Relaxed structures: SnO2

In SnO2, every O atom was replaced by S or Se. Each began in the structure of SnO2, and the atoms and the lattice relaxed within its symmetry.

SnO2 (Pa-3), relaxed in PBE (VASP):
{"group": "Pa-3", "cell": {"a": 5.175}, "sites": [["O", "8c", 0.161, 0.661, 0.839], ["Sn", "4a", 0, 0, 0]]}

SnS2 (Pa-3), relaxed in PBE (VASP):
{"group": "Pa-3", "cell": {"a": 6.391}, "sites": [["S", "8c", 0.1514, 0.6514, 0.8486], ["Sn", "4a", 0, 0, 0]]}

SnSe2 (Pa-3), unstable to distortion according to a learned potential, relaxed in PBE (VASP):
{"group": "Pa-3", "cell": {"a": 6.784}, "sites": [["Se", "8c", 0.1455, 0.6455, 0.8545], ["Sn", "4a", 0, 0, 0]]}
